Relaxed structures: ScSe

In ScSe, one Sc atom in 16 was replaced by Na or Nb. All runs used one cell of 32 atoms, in which the atoms and the lattice relaxed.

Na substituting for Sc in ScSe (Fm-3m), 1 in 16, relaxed in r2SCAN (our DFT code):
{"group": "Im-3m", "cell": {"a": 10.955}, "sites": [["Na", "2a", 0, 0, 0], ["Sc", "6b", 0, 0, 0.5], ["Sc", "24h", 0, 0.2534, 0.2534], ["Se", "8c", 0.25, 0.25, 0.25], ["Se", "12d", 0, 0.25, 0.5], ["Se", "12e", 0, 0, 0.2535]]}

Na substituting for Sc in ScSe (Fm-3m), 1 in 16, relaxed in PBEsol (our DFT code):
{"group": "Im-3m", "cell": {"a": 10.824}, "sites": [["Na", "2a", 0, 0, 0], ["Sc", "6b", 0, 0, 0.5], ["Sc", "24h", 0, 0.2531, 0.2531], ["Se", "8c", 0.25, 0.25, 0.25], ["Se", "12d", 0, 0.25, 0.5], ["Se", "12e", 0, 0, 0.253]]}

Na substituting for Sc in ScSe (Fm-3m), 1 in 16, relaxed in BEEF-vdW (VASP):
{"group": "Im-3m", "cell": {"a": 11.04}, "sites": [["Na", "2a", 0, 0, 0], ["Sc", "6b", 0, 0, 0.5], ["Sc", "24h", 0, 0.254, 0.254], ["Se", "8c", 0.25, 0.25, 0.25], ["Se", "12d", 0, 0.25, 0.5], ["Se", "12e", 0, 0, 0.2538]]}

Na substituting for Sc in ScSe (Fm-3m), 1 in 16, relaxed in r2SCAN+SOC (our DFT code):
{"group": "Im-3m", "cell": {"a": 10.953}, "sites": [["Na", "2a", 0, 0, 0], ["Sc", "6b", 0, 0, 0.5], ["Sc", "24h", 0, 0.2535, 0.2535], ["Se", "8c", 0.25, 0.25, 0.25], ["Se", "12d", 0, 0.25, 0.5], ["Se", "12e", 0, 0, 0.2534]]}

Na substituting for Sc in ScSe (Fm-3m), 1 in 16, relaxed in HSE06 (our DFT code):
{"group": "Im-3m", "cell": {"a": 10.913}, "sites": [["Na", "2a", 0, 0, 0], ["Sc", "6b", 0, 0, 0.5], ["Sc", "24h", 0, 0.2548, 0.2548], ["Se", "8c", 0.25, 0.25, 0.25], ["Se", "12d", 0, 0.25, 0.5], ["Se", "12e", 0, 0, 0.2535]]}

Nb substituting for Sc in ScSe (Fm-3m), 1 in 16, relaxed in r2SCAN (our DFT code):
{"group": "R3m", "cell": {"a": 15.476, "c": 9.417}, "sites": [["Nb", "3a", 0, 0, 0.0681], ["Sc", "9b", 0.0861, 0.1722, 0.6661], ["Sc", "9b", 0.1508, 0.0754, 0.3094], ["Sc", "9b", 0.1689, 0.3378, 0.3514], ["Sc", "18c", 0.0824, 0.4119, 0.6631], ["Se", "3a", 0, 0, 0.5069], ["Se", "9b", 0.0913, 0.1827, 0.163], ["Se", "9b", 0.1556, 0.0778, 0.8434], ["Se", "9b", 0.1677, 0.3355, 0.8359], ["Se", "18c", 0.0896, 0.4178, 0.1642]]}

Nb substituting for Sc in ScSe (Fm-3m), 1 in 16, relaxed in PBEsol (our DFT code):
{"group": "R3m", "cell": {"a": 15.258, "c": 9.309}, "sites": [["Nb", "3a", 0, 0, 0.0611], ["Sc", "9b", 0.0868, 0.1736, 0.6634], ["Sc", "9b", 0.1526, 0.0763, 0.3115], ["Sc", "9b", 0.1689, 0.3378, 0.3557], ["Sc", "18c", 0.085, 0.4119, 0.6618], ["Se", "3a", 0, 0, 0.5056], ["Se", "9b", 0.0912, 0.1824, 0.1636], ["Se", "9b", 0.1515, 0.0758, 0.8427], ["Se", "9b", 0.1672, 0.3344, 0.8383], ["Se", "18c", 0.0901, 0.416, 0.1638]]}

Nb substituting for Sc in ScSe (Fm-3m), 1 in 16, relaxed in BEEF-vdW (VASP):
{"group": "R3m", "cell": {"a": 15.588, "c": 9.478}, "sites": [["Nb", "3a", 0, 0, 0.9343], ["Sc", "9b", 0.0052, 0.5026, 0.9763], ["Sc", "9b", 0.0743, 0.1485, 0.6951], ["Sc", "9b", 0.1765, 0.0882, 0.3379], ["Sc", "18c", 0.009, 0.2567, 0.0083], ["Se", "3a", 0, 0, 0.4938], ["Se", "9b", 0.0019, 0.5009, 0.495], ["Se", "9b", 0.0763, 0.1526, 0.1603], ["Se", "9b", 0.1843, 0.0922, 0.8406], ["Se", "18c", 0.0076, 0.2505, 0.5053]]}

Nb substituting for Sc in ScSe (Fm-3m), 1 in 16, relaxed in r2SCAN+SOC (our DFT code):
{"group": "R3m", "cell": {"a": 15.476, "c": 9.416}, "sites": [["Nb", "3a", 0, 0, 0.0682], ["Sc", "9b", 0.0861, 0.1722, 0.666], ["Sc", "9b", 0.1509, 0.0754, 0.3094], ["Sc", "9b", 0.1689, 0.3378, 0.3512], ["Sc", "18c", 0.0823, 0.4119, 0.6632], ["Se", "3a", 0, 0, 0.5069], ["Se", "9b", 0.0913, 0.1826, 0.163], ["Se", "9b", 0.1557, 0.0778, 0.8434], ["Se", "9b", 0.1677, 0.3354, 0.8358], ["Se", "18c", 0.0895, 0.4179, 0.1642]]}

Nb substituting for Sc in ScSe (Fm-3m), 1 in 16, relaxed in HSE06 (our DFT code):
{"group": "R3m", "cell": {"a": 15.405, "c": 9.377}, "sites": [["Nb", "3a", 0, 0, 0.0692], ["Sc", "9b", 0.0877, 0.1754, 0.6652], ["Sc", "9b", 0.1499, 0.0749, 0.3068], ["Sc", "9b", 0.1691, 0.3383, 0.3566], ["Sc", "18c", 0.0835, 0.41, 0.6617], ["Se", "3a", 0, 0, 0.5088], ["Se", "9b", 0.0922, 0.1843, 0.1617], ["Se", "9b", 0.1529, 0.0765, 0.8435], ["Se", "9b", 0.1677, 0.3355, 0.8389], ["Se", "18c", 0.0911, 0.417, 0.1634]]}
